Relaxed structures: Sb2SeTe2

In Sb2SeTe2, every Sb atom was replaced by Sc, Ga or Bi. Each began in the structure of Sb2SeTe2, and the atoms and the lattice relaxed within its symmetry.

Sb2SeTe2 (R-3m), relaxed in rev-vdW-DF2 (VASP):
{"group": "R-3m", "cell": {"a": 4.229, "c": 29.854}, "sites": [["Sb", "6c", 0, 0, 0.1068], ["Se", "3b", 0, 0, 0.5], ["Te", "6c", 0, 0, 0.2853]]}

Sc2SeTe2 (R-3m), relaxed in rev-vdW-DF2 (VASP):
{"group": "R-3m", "cell": {"a": 3.974, "c": 29.528}, "sites": [["Sc", "6c", 0, 0, 0.1095], ["Se", "3b", 0, 0, 0.5], ["Te", "6c", 0, 0, 0.2796]]}

Ga2SeTe2 (R-3m), unstable to distortion according to a learned potential, relaxed in rev-vdW-DF2 (VASP):
{"group": "R-3m", "cell": {"a": 3.947, "c": 27.923}, "sites": [["Ga", "6c", 0, 0, 0.1064], ["Se", "3b", 0, 0, 0.5], ["Te", "6c", 0, 0, 0.2811]]}

Bi2SeTe2 (R-3m), relaxed in rev-vdW-DF2 (VASP):
{"group": "R-3m", "cell": {"a": 4.329, "c": 30.266}, "sites": [["Bi", "6c", 0, 0, 0.1056], ["Se", "3b", 0, 0, 0.5], ["Te", "6c", 0, 0, 0.2865]]}

Ga2SeTe2 (R-3m), held on the lattice of Sb2SeTe2, relaxed in rev-vdW-DF2 (VASP):
{"group": "R-3m", "cell": {"a": 4.227, "c": 29.875}, "sites": [["Ga", "6c", 0, 0, 0.1084], ["Se", "3b", 0, 0, 0.5], ["Te", "6c", 0, 0, 0.2699]]}
